Relaxed structures: Th5Pb4

In Th5Pb4, one Pb atom in 16 (8-fold site) was replaced by Cd, Sn or Bi. All runs used one cell of 36 atoms, in which the atoms and the lattice relaxed.

Cd substituting for Pb (8-fold site) in Th5Pb4 (P63/mcm), 1 in 16, relaxed in r2SCAN:
{"group": "P-31m", "cell": {"a": 9.808, "c": 13.287}, "sites": [["Cd", "1a", 0, 0, 0], ["Pb", "1b", 0, 0, 0.5], ["Pb", "2e", 0, 0, 0.2479], ["Pb", "6k", 0, 0.3772, 0.8756], ["Pb", "6k", 0, 0.3811, 0.3749], ["Th", "2c", "1/3", "2/3", 0], ["Th", "2d", "1/3", "2/3", 0.5], ["Th", "4h", "1/3", "2/3", 0.2495], ["Th", "6k", 0, 0.2788, 0.6251], ["Th", "6k", 0, 0.2803, 0.1252]]}

Cd substituting for Pb (8-fold site) in Th5Pb4 (P63/mcm), 1 in 16, relaxed in PBEsol:
{"group": "P-31m", "cell": {"a": 9.675, "c": 13.108}, "sites": [["Cd", "1a", 0, 0, 0], ["Pb", "1b", 0, 0, 0.5], ["Pb", "2e", 0, 0, 0.2479], ["Pb", "6k", 0, 0.3758, 0.8755], ["Pb", "6k", 0, 0.379, 0.3749], ["Th", "2c", "1/3", "2/3", 0], ["Th", "2d", "1/3", "2/3", 0.5], ["Th", "4h", "1/3", "2/3", 0.2497], ["Th", "6k", 0, 0.2814, 0.6251], ["Th", "6k", 0, 0.2826, 0.1252]]}

Cd substituting for Pb (8-fold site) in Th5Pb4 (P63/mcm), 1 in 16, relaxed in HSE06:
{"group": "P-31m", "cell": {"a": 9.772, "c": 13.266}, "sites": [["Cd", "1a", 0, 0, 0], ["Pb", "1b", 0, 0, 0.5], ["Pb", "2e", 0, 0, 0.2484], ["Pb", "6k", 0, 0.3781, 0.8755], ["Pb", "6k", 0, 0.3824, 0.3749], ["Th", "2c", "1/3", "2/3", 0], ["Th", "2d", "1/3", "2/3", 0.5], ["Th", "4h", "1/3", "2/3", 0.2496], ["Th", "6k", 0, 0.2781, 0.6249], ["Th", "6k", 0, 0.2797, 0.1256]]}

Sn substituting for Pb (8-fold site) in Th5Pb4 (P63/mcm), 1 in 16, relaxed in r2SCAN:
{"group": "P-31m", "cell": {"a": 9.823, "c": 13.289}, "sites": [["Pb", "1b", 0, 0, 0.5], ["Pb", "2e", 0, 0, 0.2494], ["Pb", "6k", 0, 0.3808, 0.3746], ["Pb", "6k", 0, 0.3818, 0.8746], ["Sn", "1a", 0, 0, 0], ["Th", "2c", "1/3", "2/3", 0], ["Th", "2d", "1/3", "2/3", 0.5], ["Th", "4h", "1/3", "2/3", 0.2499], ["Th", "6k", 0, 0.2774, 0.1235], ["Th", "6k", 0, 0.2793, 0.625]]}

Sn substituting for Pb (8-fold site) in Th5Pb4 (P63/mcm), 1 in 16, relaxed in PBEsol:
{"group": "P-31m", "cell": {"a": 9.69, "c": 13.113}, "sites": [["Pb", "1b", 0, 0, 0.5], ["Pb", "2e", 0, 0, 0.2492], ["Pb", "6k", 0, 0.379, 0.3744], ["Pb", "6k", 0, 0.38, 0.8745], ["Sn", "1a", 0, 0, 0], ["Th", "2c", "1/3", "2/3", 0], ["Th", "2d", "1/3", "2/3", 0.5], ["Th", "4h", "1/3", "2/3", 0.2499], ["Th", "6k", 0, 0.2798, 0.1233], ["Th", "6k", 0, 0.2817, 0.6248]]}

Sn substituting for Pb (8-fold site) in Th5Pb4 (P63/mcm), 1 in 16, relaxed in HSE06:
{"group": "P-31m", "cell": {"a": 9.785, "c": 13.272}, "sites": [["Pb", "1b", 0, 0, 0.5], ["Pb", "2e", 0, 0, 0.249], ["Pb", "6k", 0, 0.3822, 0.3746], ["Pb", "6k", 0, 0.383, 0.8747], ["Sn", "1a", 0, 0, 0], ["Th", "2c", "1/3", "2/3", 0], ["Th", "2d", "1/3", "2/3", 0.5], ["Th", "4h", "1/3", "2/3", 0.2499], ["Th", "6k", 0, 0.277, 0.1235], ["Th", "6k", 0, 0.2783, 0.625]]}

Bi substituting for Pb (8-fold site) in Th5Pb4 (P63/mcm), 1 in 16, relaxed in r2SCAN:
{"group": "P-31m", "cell": {"a": 9.828, "c": 13.308}, "sites": [["Bi", "1a", 0, 0, 0], ["Pb", "1b", 0, 0, 0.5], ["Pb", "2e", 0, 0, 0.253], ["Pb", "6k", 0, 0.3806, 0.375], ["Pb", "6k", 0, 0.3815, 0.875], ["Th", "2c", "1/3", "2/3", 0], ["Th", "2d", "1/3", "2/3", 0.5], ["Th", "4h", "1/3", "2/3", 0.2501], ["Th", "6k", 0, 0.2796, 0.1265], ["Th", "6k", 0, 0.2806, 0.6246]]}

Bi substituting for Pb (8-fold site) in Th5Pb4 (P63/mcm), 1 in 16, relaxed in PBEsol:
{"group": "P-31m", "cell": {"a": 9.696, "c": 13.131}, "sites": [["Bi", "1a", 0, 0, 0], ["Pb", "1b", 0, 0, 0.5], ["Pb", "2e", 0, 0, 0.2527], ["Pb", "6k", 0, 0.3787, 0.375], ["Pb", "6k", 0, 0.38, 0.875], ["Th", "2c", "1/3", "2/3", 0], ["Th", "2d", "1/3", "2/3", 0.5], ["Th", "4h", "1/3", "2/3", 0.2501], ["Th", "6k", 0, 0.2816, 0.126], ["Th", "6k", 0, 0.2829, 0.6248]]}

Bi substituting for Pb (8-fold site) in Th5Pb4 (P63/mcm), 1 in 16, relaxed in HSE06:
{"group": "P-31m", "cell": {"a": 9.79, "c": 13.286}, "sites": [["Bi", "1a", 0, 0, 0], ["Pb", "1b", 0, 0, 0.5], ["Pb", "2e", 0, 0, 0.2529], ["Pb", "6k", 0, 0.3819, 0.3749], ["Pb", "6k", 0, 0.3827, 0.875], ["Th", "2c", "1/3", "2/3", 0], ["Th", "2d", "1/3", "2/3", 0.5], ["Th", "4h", "1/3", "2/3", 0.2501], ["Th", "6k", 0, 0.2788, 0.1263], ["Th", "6k", 0, 0.2797, 0.6245]]}
